Relaxed structures: CsRbHgF6

One point defect at a time was put into CsRbHgF6: F vacancy (3-fold site); F interstitial; Cs interstitial. The perfect cell has 27 atoms. Its lattice was held, and the atoms relaxed.

CsRbHgF6 (P3m1), relaxed in r2SCAN:
{"group": "P3m1", "cell": {"a": 6.184, "c": 4.972}, "sites": [["Cs", "1a", 0, 0, 0.9976], ["F", "3d", 0.0017, 0.5008, 0.9251], ["F", "3d", 0.3402, 0.1701, 0.4832], ["Hg", "1c", "2/3", "1/3", 0.71], ["Rb", "1b", "1/3", "2/3", 0.4289]]}

CsRbHgF6 (P3m1), relaxed in PBEsol:
{"group": "P3m1", "cell": {"a": 6.155, "c": 5.014}, "sites": [["Cs", "1a", 0, 0, 0.0026], ["F", "3d", 0.0025, 0.5013, 0.0785], ["F", "3d", 0.3374, 0.1687, 0.5149], ["Hg", "1c", "2/3", "1/3", 0.2921], ["Rb", "1b", "1/3", "2/3", 0.5637]]}

CsRbHgF6 (P3m1), relaxed in r2SCAN+D4:
{"group": "P3m1", "cell": {"a": 6.173, "c": 4.928}, "sites": [["Cs", "1a", 0, 0, 0.997], ["F", "3d", 0.0023, 0.5011, 0.9272], ["F", "3d", 0.3401, 0.17, 0.4815], ["Hg", "1c", "2/3", "1/3", 0.7107], ["Rb", "1b", "1/3", "2/3", 0.4278]]}

A neutral F vacancy (3-fold site) in CsRbHgF6 (P3m1), 27-atom cell, relaxed in r2SCAN:
26
Lattice="6.1845 0 4.9722 -3.0922 5.3559 4.9722 -3.0922 -5.3559 4.9722" pbc="T T T"
F 3.256 0.077 4.064
F -1.397 -2.659 4.651
F -1.722 2.538 4.682
Cs 0.087 0.041 4.898
Cs -3.078 5.318 4.952
Rb 3.36 -1.744 7.047
Rb 0.047 3.386 7.012
F -1.661 -4.196 7.238
Rb -3.248 -1.656 7.275
F -0.21 -1.677 7.317
F 4.587 0.915 7.336
F 1.658 0.831 7.422
F -2.928 3.585 7.423
F -1.645 0.951 7.577
Hg -0.091 -3.454 8.233
Hg 3.05 1.692 8.547
Hg -3.05 1.819 8.636
F 1.604 -2.805 9.086
F -1.717 -2.63 9.627
F 3.178 -0.278 9.605
F 1.487 2.605 9.605
F -3.107 0.045 9.855
F -1.453 2.656 9.927
Cs 0.024 -0.102 10.023
F -0.062 -1.737 12.388
F 1.503 0.932 12.413

A neutral F vacancy (3-fold site) in CsRbHgF6 (P3m1), 27-atom cell, relaxed in PBEsol:
26
Lattice="6.155 0 5.0143 -3.0775 5.3304 5.0143 -3.0775 -5.3304 5.0143" pbc="T T T"
F 3.262 0.043 4.044
F -1.456 -2.592 4.679
F -1.639 2.579 4.693
Cs 0.088 0.044 4.937
Cs -3.061 5.294 5.008
Rb 3.327 -1.742 7.12
Rb 0.036 3.3 7.085
F -1.699 -4.173 7.329
F -0.221 -1.656 7.395
Rb -3.197 -1.634 7.424
F 4.578 0.897 7.393
F 1.602 0.792 7.465
F -2.945 3.538 7.511
F -1.613 0.911 7.662
Hg -0.101 -3.446 8.3
Hg 3.048 1.7 8.592
Hg -3.051 1.818 8.723
F 1.616 -2.813 9.127
F 3.154 -0.186 9.648
F -1.686 -2.594 9.732
F 1.478 2.583 9.667
F -3.096 0.096 9.943
F -1.414 2.655 9.957
Cs 0.043 -0.103 10.09
F -0.042 -1.767 12.502
F 1.47 0.89 12.564

A neutral F vacancy (3-fold site) in CsRbHgF6 (P3m1), 27-atom cell, relaxed in r2SCAN+D4:
26
Lattice="6.1731 0 4.9284 -3.0866 5.3461 4.9284 -3.0866 -5.3461 4.9284" pbc="T T T"
F 3.253 0.064 4.073
F -1.412 -2.651 4.618
F -1.704 2.547 4.645
Cs 0.078 0.045 4.86
Cs -3.065 5.309 4.91
Rb 3.341 -1.726 6.982
Rb 0.032 3.38 6.96
F -1.641 -4.217 7.184
Rb -3.227 -1.667 7.199
F -0.191 -1.693 7.247
F 1.646 0.831 7.342
F 4.583 0.92 7.259
F -2.941 3.585 7.349
F -1.645 0.945 7.485
Hg -0.078 -3.462 8.182
Hg 3.046 1.699 8.469
Hg -3.054 1.814 8.553
F 1.614 -2.8 9.034
F -1.714 -2.619 9.546
F 3.167 -0.257 9.524
F 1.476 2.609 9.521
F -3.095 0.041 9.77
F -1.45 2.652 9.818
Cs 0.018 -0.097 9.92
F -0.055 -1.735 12.271
F 1.496 0.927 12.294

A neutral F interstitial in CsRbHgF6 (P3m1), 27-atom cell, relaxed in r2SCAN:
28
Lattice="6.1845 0 4.9722 -3.0922 5.3559 4.9722 -3.0922 -5.3559 4.9722" pbc="T T T"
F 1.701 0.637 2.369
F -0.218 -1.76 2.492
F 3.153 -0.438 4.609
F -1.44 2.852 4.593
F -2.079 -2.726 4.847
Cs 0.017 0.209 4.898
F -0.898 -2.301 5.984
Rb 3.049 -1.683 7.037
F 0.278 -1.735 7.103
Rb -3.323 -1.501 7.121
Rb 0.049 3.4 7.07
F 1.58 0.92 7.243
F -1.521 0.768 7.254
F 4.558 1.077 7.327
Hg -0.008 -3.795 8.426
Hg -3.124 1.841 8.439
Hg 3.144 1.809 8.469
F -1.473 -2.7 9.284
F -1.61 2.652 9.436
F 1.384 -2.813 9.451
F 3.073 -0.064 9.501
F -3.142 0.153 9.562
F 1.711 2.539 9.582
Cs -0.029 -0.029 9.739
Cs 3.021 5.262 9.949
F -0.027 -1.722 12.294
F -1.609 0.734 12.317
F 1.503 1.098 12.41

A neutral F interstitial in CsRbHgF6 (P3m1), 27-atom cell, relaxed in PBEsol:
28
Lattice="6.155 0 5.0143 -3.0775 5.3304 5.0143 -3.0775 -5.3304 5.0143" pbc="T T T"
F 1.686 0.596 2.401
F -0.235 -1.743 2.536
F -1.448 2.842 4.623
F 3.119 -0.426 4.681
F -2.086 -2.707 4.896
Cs 0.024 0.226 4.953
F -0.899 -2.28 6.022
F 0.29 -1.738 7.14
Rb 3.052 -1.639 7.104
Rb -3.295 -1.5 7.2
Rb 0.022 3.371 7.197
F -1.493 0.77 7.326
F 1.574 0.928 7.322
F 4.595 1.07 7.395
Hg 0.01 -3.792 8.474
Hg -3.124 1.82 8.505
Hg 3.127 1.823 8.527
F -1.445 -2.695 9.339
F 1.416 -2.784 9.469
F -1.608 2.628 9.506
F 3.068 -0.012 9.574
F -3.136 0.117 9.608
F 1.642 2.575 9.63
Cs -0.032 -0.03 9.791
Cs 2.999 5.236 10.056
F -0.017 -1.706 12.412
F -1.591 0.647 12.446
F 1.468 1.077 12.524

A neutral F interstitial in CsRbHgF6 (P3m1), 27-atom cell, relaxed in r2SCAN+D4:
28
Lattice="6.1731 0 4.9284 -3.0866 5.3461 4.9284 -3.0866 -5.3461 4.9284" pbc="T T T"
F 1.7 0.652 2.343
F -0.238 -1.741 2.469
F 3.142 -0.44 4.567
F -1.461 2.83 4.569
F -2.073 -2.725 4.793
Cs 0.012 0.206 4.841
F -0.89 -2.298 5.924
F 0.289 -1.728 7.04
Rb 3.05 -1.695 6.981
Rb 0.061 3.418 6.988
Rb -3.316 -1.517 7.062
F -1.512 0.739 7.19
F 1.578 0.927 7.17
F 4.545 1.07 7.252
Hg -0.009 -3.776 8.367
Hg -3.103 1.832 8.351
Hg 3.128 1.804 8.395
F -1.48 -2.683 9.221
F -1.598 2.646 9.336
F 1.381 -2.801 9.399
F 3.055 -0.077 9.425
F -3.136 0.141 9.497
F 1.689 2.54 9.507
Cs -0.029 -0.027 9.661
Cs 3.017 5.254 9.86
F -0.032 -1.711 12.178
F -1.594 0.756 12.211
F 1.528 1.083 12.281

A neutral Cs interstitial in CsRbHgF6 (P3m1), 27-atom cell, relaxed in r2SCAN:
{"group": "R3", "cell": {"a": 10.712, "c": 14.917}, "sites": [["Cs", "3a", 0, 0, 0.9319], ["Cs", "9b", 0.0059, 0.3468, 0.6736], ["F", "9b", 0.0056, 0.837, 0.3578], ["F", "9b", 0.0062, 0.1812, 0.1972], ["F", "9b", 0.1486, 0.6673, 0.3326], ["F", "9b", 0.1651, 0.0049, 0.506], ["F", "9b", 0.1651, 0.6712, 0.7313], ["F", "9b", 0.1672, 0.4979, 0.4695], ["Hg", "3a", 0, 0, 0.1431], ["Hg", "3a", 0, 0, 0.4302], ["Hg", "3a", 0, 0, 0.7155], ["Rb", "9b", 0.0026, 0.651, 0.1826]]}

A neutral Cs interstitial in CsRbHgF6 (P3m1), 27-atom cell, relaxed in PBEsol:
{"group": "R3", "cell": {"a": 10.661, "c": 15.043}, "sites": [["Cs", "3a", 0, 0, 0.2654], ["Cs", "9b", 0.0034, 0.3442, 0.0074], ["F", "9b", 0.0027, 0.8178, 0.9987], ["F", "9b", 0.0033, 0.1795, 0.5312], ["F", "9b", 0.0052, 0.8353, 0.6924], ["F", "9b", 0.1646, 0.6696, 0.0636], ["F", "9b", 0.167, 0.0046, 0.8376], ["F", "9b", 0.1696, 0.4954, 0.8036], ["Hg", "3a", 0, 0, 0.0514], ["Hg", "3a", 0, 0, 0.4752], ["Hg", "3a", 0, 0, 0.7635], ["Rb", "9b", 0.0074, 0.6551, 0.5155]]}

A neutral Cs interstitial in CsRbHgF6 (P3m1), 27-atom cell, relaxed in r2SCAN+D4:
{"group": "R3", "cell": {"a": 10.692, "c": 14.785}, "sites": [["Cs", "3a", 0, 0, 0.2651], ["Cs", "9b", 0.0067, 0.3476, 0.0067], ["F", "9b", 0.0058, 0.8369, 0.6904], ["F", "9b", 0.0065, 0.1818, 0.5304], ["F", "9b", 0.1481, 0.6688, 0.6663], ["F", "9b", 0.1644, 0.6714, 0.0646], ["F", "9b", 0.1649, 0.0048, 0.8401], ["F", "9b", 0.1654, 0.4981, 0.803], ["Hg", "3a", 0, 0, 0.048], ["Hg", "3a", 0, 0, 0.4766], ["Hg", "3a", 0, 0, 0.7634], ["Rb", "9b", 0.001, 0.6491, 0.516]]}
